AgCuAl2 (Imm2)

This crystal was modelled from NiCuAl2 (Imm2; itself made from Al by substitution) by replacing Ni by Ag.

Method
PBE: plane-wave DFT (VASP), gave the structure
PET-OMat-S: machine-learned potential, relaxed for itself

Computing times, on virtual CPUs of a shared server
Method | k-points | One run
PBE (VASP) | 13×13×13 | 2.3 min on 1 CPU
r2SCAN (VASP) | 13×13×13 | 6.8 min on 2 CPUs
PET-OMat-S | n/a | under 1 s on 1 CPU
One run is the wall time to compute the 4-atom cell from scratch, at fixed geometry with those k-points, plus any analysis of its bands, orbitals and charges, which differs between methods.

The plasma energy is the unscreened one, from the bands' slopes on the Fermi surface, which was sampled on a fine grid of its own, and not on the k-mesh. It is not the plasmon's energy, which is shifted by transitions between bands. Among metals that have been measured, Drude fits to optical data mostly come within 10% of such values for simple and noble metals. They are up to about 40% lower for transition metals and their compounds, and lower still for strongly correlated ones. The mean over directions is a root mean square. The product ρλ of resistivity and mean free path follows from the Fermi surface alone, which was sampled on a fine grid of its own, and not on the k-mesh. It assumes one mean free path λ for all electrons, and gives neither ρ nor λ by itself. The smaller it is, the less resistivity a thin film's or wire's surfaces add. As a guide to real films it is rough: among metals that have been measured, fits to resistivity against thickness match it for some, and are larger for most, at times tenfold. The mean over directions is a harmonic one.

Structure
{"space_group": "Imm2 (No. 44)", "abc_angstrom": [2.9, 8.529, 4.971], "angles": [90, 90, 90], "sites": [["Al", "4d", 0, 0.2421, 0.3291], ["Ag", "2a", 0, 0, 0.6761], ["Cu", "2b", 0.5, 0, 0.1657]]}

Properties
Property | Method and value
Formation energy (eV/atom) | PBE gives −0.064, PET-OMat-S gives −0.070
Volume per atom (Å³) | PBE gives 15.37, PET-OMat-S gives 15.20
Drude plasma energy (mean over directions), in eV | PBE gives 6.62
Resistivity times mean free path, ρλ (mean over directions), in 10⁻¹⁶ Ω m² | PBE gives 12.0

It has no band gap in PBE. The force field EAM has no result, as it relaxes the parent to another structure.

Stability
At 0 K, PET-OMat-S finds no imaginary vibration in a supercell of 64 atoms.